Na2AgCrO3 (P-1)

The starting structure is that of Na3NiO3 (P-1), with Ni replaced by Cr, and the Na on one of its sites replaced by Ag.

VASP relaxed the atoms and the lattice in PBE+U, with PBE PAW potentials (O, Na_pv, Cr_pv, Ag), a 520 eV cutoff, Gaussian smearing of 0.05 eV, U = 3.7 eV on Cr d and 4×5×4 k-points along the computed cell's own vectors. r2SCAN was run once at that geometry, with no U, from the same starting spins. Its potential for Cr has the 3p shell in the core. The spins are collinear and spin–orbit coupling is left out, so no moment has an orbital part. An atom's moment is the part within a sphere round it, so the atoms' moments needn't add up to the cell's. In a test, such moments on V to Ni lay typically 0.2 to 0.4 μB from measured ordered moments. In a test, a search of spin orders like the one below ended with antiparallel spins for three in four known antiferromagnets, and with parallel ones for seven in eight ferromagnets.

Computing times, on virtual CPUs of a shared server
Method | k-points | Work | Runs | Total CPU time
PBE+U (VASP) | 4×5×4 | 1 cell of 14 atoms, relaxed | 5 | 2.8 h
r2SCAN (VASP) | 4×5×4 | 1 cell of 14 atoms, fixed geometry | 1 | 33 min
A total includes any relaxation, mostly from another method's geometry, and further runs for band edges, spin states, other properties or references, whose cells and meshes can differ.

The atoms moved far, or the cell changed much in shape, as it relaxed. So its bonds may not be those of the starting structure. The PBE+U formation energy is against the pure elements, each relaxed by the same method but with no U on Cr. It includes the fitted corrections of Wang et al. (2021) that the Materials Project uses: −0.687 eV for each O and −1.999 eV for each Cr. In a test on known compounds, such values lay typically 0.05 eV per atom from measured enthalpies, and over 0.18 in one case of ten. It doesn't show whether the crystal is stable against other compounds.

The crystal is triclinic, P-1 (No. 2), with a = 5.471 Å, b = 5.676 Å, c = 6.385 Å, α = 86.9°, β = 89.0°, γ = 70.9°. These and the sites are of the conventional cell, and the computed one has 14 atoms.

Element | Site | Position | Spin moment in PBE+U (μB) | Spin moment in r2SCAN (μB)
O | 2i | 0.0543, 0.7185, 0.1408 | −0.01 | 0.01
O | 2i | 0.5008, 0.2902, 0.6093 | −0.03 | −0.01
O | 2i | 0.0153, 0.2964, 0.3971 | −0.04 | 0.00
Na | 2i | 0.2503, 0.0045, 0.6296 | 0.00 | 0.00
Na | 2i | 0.2114, 0.0359, 0.1412 | 0.00 | 0.00
Cr | 2i | 0.2339, 0.5298, 0.3957 | 2.95 | 2.86
Ag | 2i | 0.7171, 0.5102, 0.1081 | 0.01 | 0.02

Net spin moment of the 14-atom cell: PBE+U gives 6.00 μB, r2SCAN gives 6.00 μB
Formation energy: PBE+U gives −1.520 eV/atom
Volume: PBE+U gives 13.37 Å³ per atom

In PBE+U the state given has parallel spins, and a gap at the computed k-points. Its spins started with sizes of 4 μB on Cr. The crystal was first relaxed from a start with parallel spins, and two other patterns of signs were then tried at that geometry. The first state is the one given. The nearest other had antiparallel spins that cancel, and lay within 1 meV per atom of Cr of it, above or below. So small a difference leaves the true order open. The relaxation kept the symmetry of the atoms and their starting spins. Any distortions of under 0.02 Å were then averaged out.